Relaxed structures: Ca2Zn4Ga3Al

In Ca2Zn4Ga3Al, one Ga atom in 9 (5-fold site) was replaced by Ge, In or Pb. All runs used one cell of 30 atoms, in which the atoms and the lattice relaxed.

Ca2Zn4Ga3Al (C222), relaxed in r2SCAN:
{"group": "C222", "cell": {"a": 5.842, "b": 5.856, "c": 10.974}, "sites": [["Al", "2d", 0, 0, 0.5], ["Ca", "4k", 0.25, 0.25, 0.7553], ["Ga", "2c", 0, 0.5, 0.5], ["Ga", "4k", 0.25, 0.25, 0.1348], ["Zn", "2a", 0, 0, 0], ["Zn", "2b", 0, 0.5, 0], ["Zn", "4k", 0.25, 0.25, 0.3591]]}

Ca2Zn4Ga3Al (C222), relaxed in PBEsol:
{"group": "C222", "cell": {"a": 5.799, "b": 5.814, "c": 10.932}, "sites": [["Al", "2d", 0, 0, 0.5], ["Ca", "4k", 0.25, 0.25, 0.7553], ["Ga", "2c", 0, 0.5, 0.5], ["Ga", "4k", 0.25, 0.25, 0.1352], ["Zn", "2a", 0, 0, 0], ["Zn", "2b", 0, 0.5, 0], ["Zn", "4k", 0.25, 0.25, 0.3585]]}

Ca2Zn4Ga3Al (C222), relaxed in r2SCAN+rVV10:
{"group": "C222", "cell": {"a": 5.815, "b": 5.832, "c": 10.933}, "sites": [["Al", "2d", 0, 0, 0.5], ["Ca", "4k", 0.25, 0.25, 0.7552], ["Ga", "2c", 0, 0.5, 0.5], ["Ga", "4k", 0.25, 0.25, 0.1349], ["Zn", "2a", 0, 0, 0], ["Zn", "2b", 0, 0.5, 0], ["Zn", "4k", 0.25, 0.25, 0.3589]]}

Ca2Zn4Ga3Al (C222), relaxed in HSEsol:
{"group": "C222", "cell": {"a": 5.81, "b": 5.828, "c": 11.039}, "sites": [["Al", "2d", 0, 0, 0.5], ["Ca", "4k", 0.25, 0.25, 0.755], ["Ga", "2c", 0, 0.5, 0.5], ["Ga", "4k", 0.25, 0.25, 0.1356], ["Zn", "2a", 0, 0, 0], ["Zn", "2b", 0, 0.5, 0], ["Zn", "4k", 0.25, 0.25, 0.3583]]}

Ca2Zn4Ga3Al (C222), relaxed in HSE06:
{"group": "C222", "cell": {"a": 5.88, "b": 5.902, "c": 11.182}, "sites": [["Al", "2d", 0, 0, 0.5], ["Ca", "4k", 0.25, 0.25, 0.7546], ["Ga", "2c", 0, 0.5, 0.5], ["Ga", "4k", 0.25, 0.25, 0.136], ["Zn", "2a", 0, 0, 0], ["Zn", "2b", 0, 0.5, 0], ["Zn", "4k", 0.25, 0.25, 0.3587]]}

Ge substituting for Ga (5-fold site) in Ca2Zn4Ga3Al (C222), 1 in 9, relaxed in r2SCAN:
30
Lattice="4.1296 -4.1284 0 8.2782 4.1474 0 0 0 10.9647" pbc="T T T"
Zn 4.122 -4.119 0.001
Zn 2.076 -2.071 0
Zn 8.279 0.003 0.001
Zn 6.196 2.084 0
Ga 2.074 0.01 1.476
Ga 6.198 0.003 1.476
Ga 10.34 0.016 1.491
Ca 4.134 -2.06 2.679
Ca 4.138 2.072 2.679
Ca 8.275 2.08 2.697
Zn 2.069 0.004 3.939
Zn 6.202 0.008 3.939
Zn 10.34 0.016 3.942
Al 4.13 -4.127 5.483
Ga 2.066 -2.063 5.485
Ga 6.201 -2.058 5.487
Al 4.136 0.006 5.487
Al 8.272 0.011 5.483
Ga 6.205 2.076 5.485
Zn 4.129 -2.066 7.029
Zn 8.272 -2.05 7.029
Zn 8.275 2.08 7.018
Ca 2.062 -0.003 8.288
Ca 6.21 0.016 8.288
Ca 10.34 0.016 8.295
Ga 4.144 -2.05 9.478
Ga 4.128 2.063 9.478
Ge 8.275 2.08 9.474
Zn 6.201 -2.058 10.95
Zn 4.136 0.006 10.952

Ge substituting for Ga (5-fold site) in Ca2Zn4Ga3Al (C222), 1 in 9, relaxed in PBEsol:
30
Lattice="4.1021 -4.0998 0 8.2228 4.1183 0 0 0 10.9101" pbc="T T T"
Zn 4.096 -4.089 0.001
Zn 2.063 -2.056 0
Zn 8.223 0.001 0.001
Zn 6.154 2.068 0
Ga 2.059 0.009 1.471
Ga 6.157 0.003 1.471
Ga 10.271 0.015 1.485
Ca 4.106 -2.046 2.664
Ca 4.111 2.058 2.664
Ca 8.22 2.065 2.68
Zn 2.056 0.004 3.912
Zn 6.161 0.008 3.912
Zn 10.271 0.015 3.916
Al 4.103 -4.099 5.455
Ga 2.052 -2.049 5.458
Ga 6.159 -2.044 5.46
Al 4.108 0.006 5.459
Al 8.216 0.011 5.455
Ga 6.165 2.061 5.458
Zn 4.102 -2.051 7
Zn 8.217 -2.036 7
Zn 8.22 2.065 6.991
Ca 2.048 -0.003 8.248
Ca 6.168 0.015 8.248
Ca 10.271 0.015 8.256
Ga 4.116 -2.036 9.427
Ga 4.101 2.049 9.427
Ge 8.22 2.065 9.428
Zn 6.159 -2.044 10.897
Zn 4.108 0.006 10.899

Ge substituting for Ga (5-fold site) in Ca2Zn4Ga3Al (C222), 1 in 9, relaxed in HSEsol:
30
Lattice="4.1046 -4.1059 0 8.2283 4.125 0 0 0 11.0293" pbc="T T T"
Ga 2.061 0.008 1.491
Ga 6.161 0.004 1.491
Ga 10.277 0.016 1.506
Ca 4.11 -2.048 2.694
Ca 4.112 2.061 2.694
Ca 8.225 2.069 2.717
Zn 2.055 0.003 3.953
Zn 6.166 0.01 3.953
Zn 10.277 0.016 3.95
Ga 6.163 -2.047 5.518
Al 4.111 0.006 5.52
Al 8.224 0.012 5.519
Al 12.331 0.02 5.519
Ga 6.169 2.067 5.519
Ga 10.281 2.071 5.519
Zn 4.104 -2.055 7.082
Zn 8.223 -2.038 7.082
Zn 8.225 2.069 7.077
Ca 2.049 -0.004 8.34
Ca 6.173 0.017 8.34
Ca 10.277 0.016 8.349
Ga 4.123 -2.035 9.528
Ga 4.099 2.048 9.528
Ge 8.225 2.069 9.522
Zn 6.163 -2.047 11.015
Zn 4.111 0.006 11.016
Zn 8.231 0.008 11.022
Zn 12.324 0.024 11.022
Zn 6.164 2.075 11.022
Zn 10.286 2.063 11.022

Ge substituting for Ga (5-fold site) in Ca2Zn4Ga3Al (C222), 1 in 9, relaxed in HSE06:
30
Lattice="4.1538 -4.159 0 8.327 4.1784 0 0 0 11.1699" pbc="T T T"
Ga 2.086 0.009 1.513
Ga 6.235 0.004 1.513
Ga 10.401 0.016 1.527
Ca 4.16 -2.074 2.733
Ca 4.161 2.087 2.733
Ca 8.324 2.096 2.757
Zn 2.08 0.003 4.007
Zn 6.241 0.01 4.007
Zn 10.401 0.016 4.003
Ga 2.078 -2.081 5.588
Ga 6.237 -2.073 5.587
Al 4.16 0.006 5.592
Al 8.323 0.012 5.59
Al 12.478 0.02 5.59
Ga 6.243 2.094 5.588
Zn 4.153 -2.082 7.17
Zn 8.321 -2.064 7.17
Zn 8.324 2.096 7.162
Ca 2.073 -0.005 8.443
Ca 6.248 0.018 8.443
Ca 10.401 0.016 8.452
Ga 4.172 -2.062 9.647
Ga 4.149 2.075 9.647
Ge 8.324 2.096 9.638
Zn 6.237 -2.073 11.156
Zn 4.16 0.006 11.154
Zn 8.33 0.01 11.161
Zn 12.472 0.022 11.161
Zn 6.24 2.101 11.164
Zn 10.407 2.09 11.164

In substituting for Ga (5-fold site) in Ca2Zn4Ga3Al (C222), 1 in 9, relaxed in r2SCAN:
30
Lattice="4.1508 -4.1523 0 8.3178 4.1686 0 0 0 11.0518" pbc="T T T"
Zn 4.167 -4.004 0.077
Zn 2.224 -2.06 0.079
Zn 8.297 -0.138 0.077
Zn 6.088 2.071 0.079
Ga 2.093 0.017 1.51
Ga 6.219 -0.006 1.51
Ga 10.391 0.014 1.506
Ca 4.154 -2.073 2.743
Ca 4.158 2.083 2.743
Ca 8.315 2.09 2.677
Zn 2.078 0.002 3.97
Zn 6.235 0.009 3.97
Zn 10.391 0.014 3.967
Al 4.15 -4.139 5.506
Ga 2.087 -2.078 5.504
Ga 6.232 -2.071 5.513
Al 4.156 0.005 5.512
Al 8.313 -0.002 5.506
Ga 6.225 2.089 5.504
Zn 8.315 2.09 7.005
Zn 4.155 -2.07 7.057
Zn 4.158 2.081 7.057
Ca 2.099 0.025 8.301
Ca 6.213 -0.014 8.301
Ca 10.391 0.014 8.279
Ga 4.172 -2.054 9.516
Ga 4.14 2.065 9.516
In 8.315 2.09 9.64
Zn 4.156 0.005 11.049
Zn 6.232 -2.071 11.05

In substituting for Ga (5-fold site) in Ca2Zn4Ga3Al (C222), 1 in 9, relaxed in PBEsol:
30
Lattice="4.1195 -4.1202 0 8.2588 4.1399 0 0 0 11.0074" pbc="T T T"
Zn 4.138 -3.978 0.079
Zn 2.202 -2.042 0.08
Zn 8.234 -0.129 0.079
Zn 6.05 2.055 0.08
Ga 2.083 0.023 1.508
Ga 6.169 -0.009 1.508
Ga 10.315 0.016 1.502
Ca 4.122 -2.057 2.732
Ca 4.13 2.07 2.732
Ca 8.255 2.076 2.664
Zn 2.063 0.003 3.948
Zn 6.189 0.01 3.948
Zn 10.315 0.016 3.944
Al 4.12 -4.11 5.483
Ga 2.068 -2.061 5.482
Ga 6.186 -2.054 5.492
Al 4.126 0.007 5.491
Al 8.252 0.003 5.483
Ga 6.184 2.074 5.482
Zn 4.122 -2.056 7.034
Zn 4.13 2.069 7.034
Zn 8.255 2.076 6.99
Ca 10.315 0.016 8.246
Ca 2.083 0.025 8.268
Ca 6.169 -0.012 8.268
Ga 4.139 -2.039 9.474
Ga 4.113 2.052 9.474
In 8.255 2.076 9.596
Zn 6.186 -2.054 11.001
Zn 4.126 0.007 11.001

In substituting for Ga (5-fold site) in Ca2Zn4Ga3Al (C222), 1 in 9, relaxed in HSEsol:
30
Lattice="4.1233 -4.1235 0 8.2755 4.1523 0 0 0 11.1192" pbc="T T T"
Zn 4.141 -3.996 0.077
Zn 2.189 -2.044 0.077
Zn 8.248 -0.108 0.077
Zn 6.077 2.063 0.077
Ga 2.086 0.024 1.529
Ga 6.18 -0.005 1.529
Ga 10.332 0.024 1.521
Ca 8.271 2.086 2.697
Ca 4.126 -2.059 2.759
Ca 4.14 2.078 2.759
Zn 2.068 0.006 3.986
Zn 6.198 0.013 3.986
Zn 10.332 0.024 3.979
Al 4.123 -4.111 5.539
Ga 2.072 -2.063 5.538
Al 4.133 0.01 5.549
Al 8.266 0.007 5.539
Ga 6.194 2.083 5.538
Ga 6.195 -2.052 5.55
Zn 4.128 -2.055 7.113
Zn 4.138 2.074 7.113
Zn 8.271 2.086 7.059
Ca 10.332 0.024 8.325
Ca 2.088 0.028 8.352
Ca 6.178 -0.009 8.352
Ga 4.139 -2.046 9.574
Ga 4.127 2.065 9.574
In 8.271 2.086 9.673
Zn 6.195 -2.052 11.115
Zn 4.133 0.01 11.115

In substituting for Ga (5-fold site) in Ca2Zn4Ga3Al (C222), 1 in 9, relaxed in HSE06:
30
Lattice="4.1734 -4.1731 0 8.3781 4.2044 0 0 0 11.2674" pbc="T T T"
Zn 4.19 -4.051 0.079
Zn 2.209 -2.07 0.08
Zn 8.351 -0.102 0.079
Zn 6.158 2.091 0.08
Ga 10.46 0.026 1.547
Ga 2.111 0.024 1.552
Ga 6.257 -0.003 1.552
Ca 8.373 2.113 2.741
Ca 4.176 -2.083 2.798
Ca 4.192 2.104 2.798
Zn 2.095 0.008 4.041
Zn 6.273 0.012 4.041
Zn 10.46 0.026 4.037
Al 4.175 -4.155 5.611
Ga 2.102 -2.086 5.61
Ga 6.271 -2.076 5.627
Al 4.184 0.01 5.624
Al 8.366 0.003 5.611
Ga 6.266 2.107 5.61
Zn 8.373 2.113 7.14
Zn 4.179 -2.078 7.209
Zn 4.189 2.099 7.209
Ca 10.46 0.026 8.424
Ca 2.115 0.03 8.459
Ca 6.252 -0.009 8.459
Ga 4.186 -2.073 9.703
Ga 4.181 2.094 9.703
In 8.373 2.113 9.79
Zn 6.271 -2.076 11.264
Zn 4.184 0.01 11.264

Pb substituting for Ga (5-fold site) in Ca2Zn4Ga3Al (C222), 1 in 9, relaxed in r2SCAN:
30
Lattice="4.1658 -4.1661 0 8.3432 4.1778 0 0 0 11.064" pbc="T T T"
Zn 4.181 -3.981 0.108
Zn 2.267 -2.067 0.111
Zn 8.324 -0.177 0.108
Zn 6.072 2.075 0.111
Ga 2.11 0.029 1.515
Ga 6.23 -0.022 1.515
Ga 10.424 0.01 1.527
Ca 8.341 2.093 2.697
Ca 4.166 -2.081 2.753
Ca 4.173 2.088 2.753
Zn 2.094 0.012 3.978
Zn 6.246 -0.004 3.978
Zn 10.424 0.01 3.979
Al 4.171 -4.13 5.501
Ga 2.113 -2.078 5.499
Ga 6.253 -2.079 5.533
Al 4.17 0.004 5.527
Al 8.334 -0.028 5.501
Ga 6.226 2.086 5.499
Zn 8.341 2.093 6.932
Zn 4.165 -2.078 7.07
Zn 4.174 2.086 7.07
Ca 2.11 0.031 8.298
Ca 6.229 -0.023 8.298
Ca 10.424 0.01 8.269
Ga 4.194 -2.052 9.523
Ga 4.146 2.06 9.523
Pb 8.341 2.093 9.624
Zn 6.253 -2.079 11.047
Zn 4.17 0.004 11.05

Pb substituting for Ga (5-fold site) in Ca2Zn4Ga3Al (C222), 1 in 9, relaxed in PBEsol:
30
Lattice="4.1379 -4.1385 0 8.2888 4.1516 0 0 0 11.0055" pbc="T T T"
Zn 4.158 -3.949 0.111
Zn 2.258 -2.048 0.114
Zn 8.264 -0.18 0.111
Zn 6.027 2.057 0.114
Ga 2.101 0.033 1.514
Ga 6.184 -0.025 1.514
Ga 10.356 0.011 1.517
Ca 4.138 -2.068 2.742
Ca 4.146 2.076 2.742
Ca 8.287 2.08 2.677
Zn 10.356 0.011 3.95
Zn 2.079 0.011 3.952
Zn 6.206 -0.002 3.952
Al 4.141 -4.11 5.471
Ga 2.093 -2.066 5.469
Ga 6.211 -2.065 5.501
Al 4.142 0.004 5.496
Al 8.281 -0.019 5.471
Ga 6.192 2.075 5.469
Zn 8.287 2.08 6.915
Zn 4.136 -2.067 7.032
Zn 4.149 2.076 7.032
Ca 10.356 0.011 8.226
Ca 2.096 0.031 8.25
Ca 6.188 -0.022 8.25
Ga 4.167 -2.038 9.463
Ga 4.117 2.046 9.463
Pb 8.287 2.08 9.584
Zn 6.211 -2.065 10.987
Zn 4.142 0.004 10.99

Pb substituting for Ga (5-fold site) in Ca2Zn4Ga3Al (C222), 1 in 9, relaxed in r2SCAN+rVV10:
30
Lattice="4.1456 -4.1457 0 8.3047 4.1591 0 0 0 11.0201" pbc="T T T"
Zn 4.162 -3.962 0.107
Zn 2.256 -2.055 0.111
Zn 8.284 -0.175 0.107
Zn 6.045 2.064 0.111
Ga 2.101 0.032 1.511
Ga 6.199 -0.023 1.511
Ga 10.375 0.011 1.52
Ca 4.146 -2.07 2.742
Ca 4.155 2.079 2.742
Ca 8.302 2.084 2.684
Zn 2.083 0.012 3.96
Zn 6.217 -0.003 3.96
Zn 10.375 0.011 3.961
Al 4.15 -4.113 5.479
Ga 2.1 -2.068 5.477
Ga 6.223 -2.068 5.51
Al 4.15 0.004 5.505
Al 8.295 -0.024 5.479
Ga 6.2 2.077 5.477
Zn 8.302 2.084 6.913
Zn 4.144 -2.069 7.042
Zn 4.156 2.078 7.042
Ca 10.375 0.011 8.239
Ca 2.099 0.031 8.266
Ca 6.201 -0.022 8.266
Ga 4.172 -2.042 9.482
Ga 4.128 2.051 9.482
Pb 8.302 2.084 9.588
Zn 6.223 -2.068 11
Zn 4.15 0.004 11.005

Pb substituting for Ga (5-fold site) in Ca2Zn4Ga3Al (C222), 1 in 9, relaxed in HSEsol:
30
Lattice="4.1367 -4.1375 0 8.2912 4.1553 0 0 0 11.1327" pbc="T T T"
Zn 4.152 -3.973 0.102
Zn 2.233 -2.052 0.104
Zn 8.27 -0.153 0.102
Zn 6.053 2.064 0.104
Ga 2.1 0.033 1.534
Ga 6.186 -0.021 1.534
Ga 10.357 0.015 1.541
Ca 8.288 2.084 2.716
Ca 4.135 -2.069 2.766
Ca 4.15 2.08 2.766
Zn 2.079 0.011 3.992
Zn 6.206 0 3.992
Zn 10.357 0.015 3.99
Al 4.141 -4.106 5.537
Ga 2.094 -2.066 5.536
Al 8.281 -0.02 5.537
Ga 6.191 2.077 5.536
Ga 6.211 -2.063 5.566
Al 4.143 0.006 5.562
Zn 8.288 2.084 7.003
Zn 4.135 -2.066 7.125
Zn 4.15 2.078 7.125
Ca 10.357 0.015 8.32
Ca 2.096 0.03 8.351
Ca 6.19 -0.019 8.351
Ga 4.165 -2.039 9.579
Ga 4.121 2.05 9.579
Pb 8.288 2.084 9.67
Zn 6.211 -2.063 11.118
Zn 4.143 0.006 11.12

Pb substituting for Ga (5-fold site) in Ca2Zn4Ga3Al (C222), 1 in 9, relaxed in HSE06:
30
Lattice="4.1847 -4.1857 0 8.3921 4.2084 0 0 0 11.2873" pbc="T T T"
Zn 4.201 -4.026 0.104
Zn 2.252 -2.076 0.108
Zn 8.368 -0.145 0.104
Zn 6.132 2.091 0.108
Ga 2.125 0.034 1.56
Ga 6.26 -0.019 1.56
Ga 10.481 0.019 1.566
Ca 4.184 -2.092 2.807
Ca 4.201 2.107 2.807
Ca 8.388 2.112 2.76
Zn 2.105 0.014 4.049
Zn 6.279 0.001 4.049
Zn 10.481 0.019 4.047
Al 4.189 -4.148 5.613
Ga 2.125 -2.089 5.611
Ga 6.285 -2.085 5.647
Al 4.192 0.008 5.642
Al 8.38 -0.022 5.613
Ga 6.26 2.104 5.611
Zn 8.388 2.112 7.086
Zn 4.184 -2.088 7.227
Zn 4.2 2.103 7.227
Ca 10.481 0.019 8.424
Ca 2.122 0.032 8.464
Ca 6.263 -0.017 8.464
Ga 4.21 -2.065 9.714
Ga 4.174 2.08 9.714
Pb 8.388 2.112 9.791
Zn 6.285 -2.085 11.273
Zn 4.192 0.008 11.275
